Crystal record: CoTaNbSb3 (I212121)

This crystal was modelled from CuNb2Sb3 (P-4m2) by replacing 50% of the Nb by Ta in an ordered pattern, then replacing Cu by Co.

r2SCAN: meta-GGA DFT (VASP), gave the structure
PBEsol: plane-wave DFT (VASP), relaxed for itself
PET-OMat-S: machine-learned potential, relaxed for itself

Computing times, on virtual CPUs of a shared Intel Xeon server
Method | k-points | One run
r2SCAN (VASP) | 6×6×6 | 11 min on 16 CPUs
PBEsol (VASP) | 6×6×6 | 4.1 min on 8 CPUs
PET-OMat-S | n/a | under 1 s on 1 CPU
One run is the wall time to compute the 12-atom cell from scratch, at fixed geometry with those k-points, plus any analysis of its bands, orbitals and charges, which differs between methods.

r2SCAN tends to overstate a metal's moments. The density of states is a broadened average over interpolated bands, and can be 20% or more from the value at the Fermi level itself. Bulk CoTaNbSb3 was computed with parallel spins. At its relaxed geometry under PBEsol, one antiparallel start ends within 15 meV per magnetic atom, so the true order is left open. That test may not hold for r2SCAN, which finds much larger moments.

The crystal is orthorhombic, I212121 (No. 24), with a = 5.353 Å, b = 5.355 Å, c = 16.584 Å. Its sites are Co 4b (1/4, 0.505, 0); Ta 4c (0, 1/4, 0.3727); Nb 4c (0, 1/4, 0.8711); Sb 4b (1/4, 0.004, 0), 4c (0, 1/4, 0.1908), 4c (0, 1/4, 0.6902).

Property | Method and value
Formation energy (eV/atom) | r2SCAN gives −0.072, PBEsol gives −0.100, PET-OMat-S gives −0.048
Spin moment per atom (μB) | r2SCAN gives 0.28, PBEsol gives 0.12
Volume per atom (Å³) | r2SCAN gives 19.80, PBEsol gives 19.01, PET-OMat-S gives 19.78
Bulk modulus (GPa) | PET-OMat-S gives 122
Density of states within 0.4 eV of E_F (states/eV per atom) | r2SCAN gives 0.62, PBEsol gives 0.88

It has no band gap in r2SCAN, and the states at the Fermi level are mainly Co d, Nb d and Ta d.

At 0 K, PET-OMat-S finds no imaginary vibration in a supercell of 48 atoms.